Monoclinic Ca4CoNiO6 from first principles

This crystal was built from Ca2CuO3 (Immm) by replacing Cu by Ni, then replacing 50% of the Ni by Co in an ordered pattern.

How was it computed?
We optimised the atoms and lattice with plane-wave PBEsol in VASP, keeping the symmetry. For comparison we relaxed it with the machine-learned potential CHGNet 0.3.0 and r2SCAN (VASP).

Computing times, on virtual CPUs of a shared Intel Xeon server
Method | k-points | One run
PBEsol (VASP) | 7×7×7 | 2.9 min on 16 CPUs
r2SCAN (VASP) | 7×7×7 | 19 min on 16 CPUs
HSE06 (VASP) | 6×6×6 | 96 min on 16 CPUs
CHGNet 0.3.0 | n/a | under 1 s on 1 CPU
One run is the wall time to compute the 12-atom cell from scratch, at fixed geometry with those k-points, plus any analysis of its bands, orbitals and charges, which differs between methods. HSE06 (VASP) takes its exact exchange from every second k-point along each axis.

The spins were started parallel, and another order may lie lower.

Where are the atoms?
data_Ca4CoNiO6
_symmetry_space_group_name_H-M 'C2/m'
_symmetry_Int_Tables_number 12
_cell_length_a 4.893
_cell_length_b 12.061
_cell_length_c 4.893
_cell_angle_alpha 90
_cell_angle_beta 95.6
_cell_angle_gamma 90
loop_
_atom_site_label
_atom_site_fract_x
_atom_site_fract_y
_atom_site_fract_z
O1 0.2471 0 0.7521
O2 0 0.3407 0.5
O3 0 0.1598 0
Ca1 0 0.1493 0.5
Ca2 0 0.3508 0
Co1 0 0 0
Ni1 0 0.5 0.5

What does the calculation predict?
Property | Method and value
Band gap (eV) | PBEsol gives 0.00, r2SCAN gives 0.61
Formation energy (eV/atom) | PBEsol gives −2.351
Spin moment per atom (μB) | PBEsol gives 0.16, r2SCAN gives 0.25
Volume per atom (Å³) | PBEsol gives 11.98, CHGNet 0.3.0 gives 12.75
Bulk modulus (GPa) | CHGNet 0.3.0 gives 88

It has no band gap in PBEsol, and the states at the Fermi level are mainly Co d. The force field rigid-ion Morse disagrees on the bulk modulus, giving 113 GPa. PBEsol+DMFT in the program w2dynamics has no result, as its Monte Carlo chains stayed in different states.

What is known of its stability?
At 0 K, CHGNet 0.3.0 finds it unstable, with imaginary vibration in a supercell of 48 atoms (down to 45i cm⁻¹). Its PBEsol energy of mixing from Ca2NiO3 and Ca2CoO3 in the Immm structure is +6 meV/atom.